Computed properties of La2GeTiO6 (R-3)

La2GeTiO6 was modelled from La2PbTiO6 (R-3; itself made from MgLa2TiO6 by substitution) by replacing Pb by Ge.

Method
VASP relaxed the cell in HSE06, with PBE PAW potentials (O, Ti_sv, Ge_d, La), a 520 eV cutoff, Gaussian smearing of 0.02 eV, 25% exact exchange screened at 0.2 1/Å, and energies, forces and stresses corrected to twice the k-points along each axis by r2SCAN's change. That geometry also served for local-orbital PBEsol+U (SIESTA; U = 3 eV on Ti 3d). A copy was also relaxed with r2SCAN (VASP).

Computing times, on virtual CPUs of a shared Intel Xeon server
Method | k-points | One run
HSE06 (VASP) | 3×3×3 | not given
r2SCAN (VASP) | 6×6×6 | not given
PBEsol+U (SIESTA) | 6×6×6 | 1.9 min on 4 CPUs
rSCAN (VASP) | 6×6×6 | not given
MS0 (VASP) | 6×6×6 | not given
HSE12s (VASP) | 3×3×3 | not given
One run is the wall time to compute the 10-atom cell from scratch, at fixed geometry with those k-points, plus any analysis of its bands, orbitals and charges, which differs between methods. Semilocal runs correct the energies, forces and stresses of HSE06 (VASP) for a coarse k-mesh, and a single run's time leaves them out.

A machine-learned potential finds that this structure, once disturbed, distorts and gains at least 59 meV per atom. The HSE06 k-mesh is coarse, which can put its gap about 0.05 eV off.

Properties
Band gap (eV): HSE06 gives 2.36, r2SCAN gives 1.41, PBEsol+U gives 1.59
Formation energy (eV/atom): HSE06 gives −2.908, r2SCAN gives −3.060
Volume per atom (Å³): HSE06 gives 13.41, r2SCAN gives 13.41
Harmonic-mean electron mass (m_e): r2SCAN gives 0.742

Stability
At 0 K, PBEsol in the program VASP finds it unstable, with imaginary vibration at the zone centre (down to 128i cm⁻¹).

Structure
The crystal is trigonal, R-3 (No. 148, hexagonal axes), with a = 5.851 Å, c = 13.575 Å. Its sites are O 18f (0.2459, 0.2936, 0.0839); Ti 3a (0, 0, 0); La 6c (0, 0, 0.2408); Ge 3b (0, 0, 1/2). La has 6 O at 2.36 to 2.66 Å; Ti has 6 O at 1.96 Å; Ge has 6 O at 2.27 Å.